Sr2CdAu (Amm2)

This crystal was modelled from Sr2MgAu (Amm2) by replacing Mg by Cd.

r2SCAN: meta-GGA DFT (our DFT code), gave the structure
PBEsol: plane-wave DFT (our DFT code), relaxed for itself

Computing times, on virtual CPUs of a shared AMD EPYC server
Method | k-points | One run
r2SCAN (our DFT code) | 8×8×8 | 91 s on 1 CPU
PBEsol (our DFT code) | 8×8×8 | 57 s on 1 CPU
MS-B86bl (VASP) | 8×8×8 | not given
r2SCAN+SOC (our DFT code) | 8×8×8 | 88 s on 2 CPUs
HSE06 (our DFT code) | 7×7×7 | 94 s on 4 CPUs
HSEsol (our DFT code) | 7×7×7 | 81 s on 4 CPUs
One run is the wall time to compute the 4-atom cell from scratch, at fixed geometry with those k-points, plus any analysis of its bands, orbitals and charges, which differs between methods.

The plasma energy is the unscreened one, from the bands' slopes on the Fermi surface, which was sampled on a fine grid of its own, and not on the k-mesh. It is not the plasmon's energy, which is shifted by transitions between bands. Among metals that have been measured, Drude fits to optical data mostly come within 10% of such values for simple and noble metals. They are up to about 40% lower for transition metals and their compounds, and lower still for strongly correlated ones. The mean over directions is a root mean square. Spin-orbit coupling can matter with Au: in tests on metals with 5d elements, it lowered the plasma energy by 5% typically and 17% at most. The resistivity is only the part that phonons cause in a perfect, ordered crystal, by the Boltzmann equation with harmonic phonons and no thermal expansion. In tests, half of 74 compounds measured 1.1 to 2 times r2SCAN's value, or 1.2 to 2.1 times PBEsol's, in part from their defects. A quarter measured more, carbides often several times as much, and a few about a third less than was computed. Spin-orbit coupling is left out, and can matter with Au: in tests with Ta, W, Re, Ir and Pt, leaving it out put the resistivity 4 to 36% low. The mean over directions is the inverse of the mean conductivity, and is near a polycrystal's value.

data_Sr2CdAu
_symmetry_space_group_name_H-M 'Amm2'
_symmetry_Int_Tables_number 38
_cell_length_a 4.787
_cell_length_b 4.509
_cell_length_c 11.964
_cell_angle_alpha 90
_cell_angle_beta 90
_cell_angle_gamma 90
loop_
_atom_site_label
_atom_site_fract_x
_atom_site_fract_y
_atom_site_fract_z
Cd1 0 0 0.7107
Sr1 0 0 0.002
Sr2 0.5 0 0.2855
Au1 0.5 0 0.5725

Formation energy (eV/atom): r2SCAN gives −0.555, PBEsol gives −0.498
Volume per atom (Å³): r2SCAN gives 32.28, PBEsol gives 30.96
Resistivity from phonons at 300 K (mean over directions), in μΩ cm: r2SCAN gives 27.2, PBEsol gives 21.9
Drude plasma energy (mean over directions), in eV: r2SCAN gives 3.77, PBEsol gives 3.78

It has no band gap in r2SCAN. It has none in HSE06 or HSEsol either.

At 0 K, r2SCAN finds no imaginary vibration in a supercell of 108 atoms.